W4Te5Se3 (Cm)

W4Te5Se3 was derived from WSe2 (P63/mmc) by replacing 62.5% of the Se by Te in an ordered pattern.

Method
Structure relaxed by r2SCAN+rVV10 in our DFT code. Also run on that structure: the hybrid HSE06 (our DFT code). Relaxed separately: rVV10 (our DFT code).

Computing times, on virtual CPUs of a shared AMD EPYC server
Method | k-points | One run
r2SCAN+rVV10 (our DFT code) | 7×7×7 | 5.1 min on 4 CPUs
rVV10 (our DFT code) | 7×7×7 | 4.4 min on 4 CPUs
r2SCAN+rVV10+SOC (our DFT code) | 7×7×7 | 4.9 min on 12 CPUs
HSE06 (our DFT code) | 4×4×4 | 2.4 min on 4 CPUs
RS-DDH (VASP) | 4×4×4 | not given
One run is the wall time to compute the 12-atom cell from scratch, at fixed geometry with those k-points, plus any analysis of its bands, orbitals and charges, which differs between methods. One run of RS-DDH (VASP) leaves out the run for its permittivity.

Spin-orbit coupling is left out of the properties listed below, though the crystal holds Te and W.

Structure
{"space_group": "Cm (No. 8)", "abc_angstrom": [28.489, 3.446, 5.952], "angles": [90, 100.87, 90], "sites": [["Te", "2a", 0.3071, 0, 0.9925], ["Se", "2a", 0.8171, 0, 0.4987], ["Se", "2a", 0.685, 0, 0.0016], ["Te", "2a", 0.1933, 0, 0.5096], ["Te", "2a", 0.5609, 0, 0.8897], ["Te", "2a", 0.0627, 0, 0.3916], ["Se", "2a", 0.4308, 0, 0.1016], ["Te", "2a", 0.9402, 0, 0.6117], ["W", "2a", 0.1276, 0, 0.7886], ["W", "2a", 0.6278, 0, 0.2786], ["W", "2a", 0.8739, 0, 0.2171], ["W", "2a", 0.3737, 0, 0.7185]]}

Properties
Property | Method and value
Band gap (eV) | r2SCAN+rVV10 gives 1.00, HSE06 gives 1.32, rVV10 gives 0.81
Formation energy (eV/atom) | r2SCAN+rVV10 gives −0.264, rVV10 gives −0.138
Volume per atom (Å³) | r2SCAN+rVV10 gives 23.91, rVV10 gives 24.75
Bulk modulus (GPa) | rVV10 gives 43

In r2SCAN+rVV10 the gap is indirect; the valence edge is mainly W d; the conduction edge is mainly W d.

Stability
At 0 K, r2SCAN+rVV10 finds no imaginary vibration at the zone centre. Its r2SCAN+rVV10 energy of mixing from WSe2 and WTe2 in the P63/mmc structure is +19 meV/atom.